Computed properties of TiMo2 (Cmmm)

This crystal was built from WMo2 (Cmmm) by replacing W by Ti.

How was it computed?
Our DFT code relaxed the cell in r2SCAN, with our DFT code's soft PAW datasets, plane waves to 500 eV, Gaussian smearing of 0.1 eV. A copy was also relaxed with PBEsol (our DFT code).

Computing times, on virtual CPUs of a shared AMD EPYC server
Method | k-points | One run
r2SCAN (our DFT code) | 8×8×11 | 42 s on 1 CPU
PBEsol (our DFT code) | 8×8×11 | 36 s on 1 CPU
LAK (VASP) | 8×8×11 | not given
mBEEF (VASP) | 8×8×11 | not given
HSE06 (our DFT code) | 7×7×9 | 95 s on 6 CPUs
HISS (our DFT code) | 7×7×9 | 67 s on 6 CPUs
One run is the wall time to compute the 6-atom cell from scratch, at fixed geometry with those k-points, plus any analysis of its bands, orbitals and charges, which differs between methods.

The plasma energy is the unscreened one, from the bands' slopes on the Fermi surface, which was sampled on a fine grid of its own, and not on the k-mesh. It is not the plasmon's energy, which is shifted by transitions between bands. Among metals that have been measured, Drude fits to optical data mostly come within 10% of such values for simple and noble metals. They are up to about 40% lower for transition metals and their compounds, and lower still for strongly correlated ones. The mean over directions is a root mean square. The resistivity is only the part that phonons cause in a perfect, ordered crystal, by the Boltzmann equation with harmonic phonons and no thermal expansion. In tests, half of 74 compounds measured 1.1 to 2 times r2SCAN's value, or 1.2 to 2.1 times PBEsol's, in part from their defects. A quarter measured more, carbides often several times as much, and a few about a third less than was computed. The mean over directions is the inverse of the mean conductivity, and is near a polycrystal's value.

Where are the atoms?
data_TiMo2
_symmetry_space_group_name_H-M 'Cmmm'
_symmetry_Int_Tables_number 65
_cell_length_a 4.462
_cell_length_b 13.428
_cell_length_c 3.132
_cell_angle_alpha 90
_cell_angle_beta 90
_cell_angle_gamma 90
loop_
_atom_site_label
_atom_site_fract_x
_atom_site_fract_y
_atom_site_fract_z
Mo1 0 0 0
Mo2 0 0.5 0.5
Mo3 0 0.1623 0.5
Ti1 0 0.3315 0

What is known of its stability?
At 0 K, r2SCAN finds no imaginary vibration in a supercell of 216 atoms.

What does the calculation predict?
Formation energy (eV/atom): r2SCAN gives −0.078, PBEsol gives −0.099
Volume per atom (Å³): r2SCAN gives 15.64, PBEsol gives 15.27
Resistivity from phonons at 300 K (mean over directions), in μΩ cm: r2SCAN gives 18.85, PBEsol gives 14.79
Drude plasma energy (mean over directions), in eV: r2SCAN gives 6.29, PBEsol gives 6.60

It has no band gap in r2SCAN, and the states at the Fermi level are mainly Mo d and Ti d. It has none in HSE06 or HISS either.

What has been measured?
A sample of this composition has been made, with a cell that fits Im-3m (quoted by Blazina et al., 1982).